K2GeBr3Cl2I (Cm)

This crystal was derived from Cs2GeCl5I (I4mm) by replacing 60% of the Cl by Br in an ordered pattern, then replacing Cs by K.

The geometry is from PBEsol (VASP, 500 eV cutoff) under symmetry constraints. Single-point runs followed with the hybrid HSE06 (VASP). Values from the machine-learned potential PET-OMat-S follow a separate relaxation.

Computing times, on virtual CPUs of a shared AMD EPYC server
Method | k-points | One run
PBEsol (VASP) | 5×5×5 | not given
r2SCAN (GPAW) | 5×5×5 | 7.4 min on 6 CPUs
MVS (VASP) | 5×5×5 | not given
HSE06 (VASP) | 2×2×2 | not given
PET-OMat-S | n/a | under 1 s on 1 CPU
One run is the wall time to compute the 9-atom cell from scratch, at fixed geometry with those k-points, plus any analysis of its bands, orbitals and charges, which differs between methods. Semilocal runs correct the energies, forces and stresses of HSE06 (VASP) for a coarse k-mesh, and a single run's time leaves them out.

Spin-orbit coupling is left out of the properties listed below, though the crystal holds I. The formation energy's elemental references include the Br2 molecule and the I2 molecule. The HSE06 k-mesh is coarse, which can put its gap about 0.05 eV off.

The crystal is monoclinic (Cm). Its primitive cell in JSON:
{"lattice_angstrom": [[-3.5397, 3.5397, 4.9995], [3.5633, -3.5633, 5.0368], [3.8427, 3.8663, -5.0182]], "species": ["Cl", "Cl", "Br", "Br", "Br", "Ge", "I", "K", "K"], "fractional": [[0.0277, 0.9187, 0.0], [0.934, 0.4674, 0.0], [0.9864, 0.9754, 0.4614], [0.5603, 0.0325, 0.0], [0.5251, 0.514, 0.5386], [0.7567, 0.7421, 0.0], [0.4376, 0.531, 0.0], [0.5026, 0.026, 0.5174], [0.9852, 0.5086, 0.4826]]}

Property | PBEsol | HSE06 | PET-OMat-S
Band gap (eV) | 0.92 | 1.84 | n/a
Formation energy (eV/atom) | −1.230 | n/a | −1.253
Volume per atom (Å³) | 30.53 | n/a | 33.92
Bulk modulus (GPa) | n/a | n/a | 9

In PBEsol the gap is direct; the valence edge is mainly I p and Br p; the conduction edge is mainly Ge s and Br p.

At 0 K, PET-OMat-S finds a vibration that is very soft or unstable.